HgCdSeTe (P4/mmm)

This crystal was derived from PbSnSeTe (P4/mmm; itself made from PbSnTe2 by substitution) by replacing Pb by Hg, then replacing Sn by Cd.

How was it computed?
Structure relaxed by PBEsol in the program Quantum ESPRESSO. Relaxed separately: the machine-learned potential PET-OMat-S.

Computing times, on virtual CPUs of a shared server
Method | k-points | One run
PBEsol (Quantum ESPRESSO) | 10×10×7 | 1.7 min on 4 CPUs
r2SCAN (VASP) | 10×10×7 | not given
PET-OMat-S | n/a | under 1 s on 1 CPU
One run is the wall time to compute the 4-atom cell from scratch, at fixed geometry with those k-points, plus any analysis of its bands, orbitals and charges, which differs between methods.

A machine-learned potential finds that this structure, once disturbed, distorts and gains at least 47 meV per atom. The density of states is a broadened average over interpolated bands, and can be 20% or more from the value at the Fermi level itself. The Fermi velocity is from interpolated bands, which at times puts it 10 to 20% too low.

Where are the atoms?
Tetragonal, P4/mmm (No. 123), with a = 4.118 Å, c = 5.850 Å
Se 1b (0, 0, 1/2)
Cd 1d (1/2, 1/2, 1/2)
Te 1c (1/2, 1/2, 0)
Hg 1a (0, 0, 0)

What is known of its stability?
At 0 K, local-orbital LDA in the program CP2K finds no imaginary vibration at the zone centre, though PET-OMat-S finds a vibration that is very soft or unstable.

What does the calculation predict?
Property | PBEsol | PET-OMat-S
Formation energy (eV/atom) | −0.203 | −0.183
Volume per atom (Å³) | 24.80 | 26.62
Bulk modulus (GPa) | n/a | 52
Density of states at E_F (states/eV per atom) | 0.37 | n/a
Shear modulus (GPa) | n/a | 21
Debye temperature from elasticity (K) | n/a | 181
Highest phonon at Γ (cm⁻¹) | n/a | 124
Mean Fermi velocity (10⁵ m/s) | 7.1 | n/a

It has no band gap in PBEsol, and the states at the Fermi level are mainly Se p and Te p.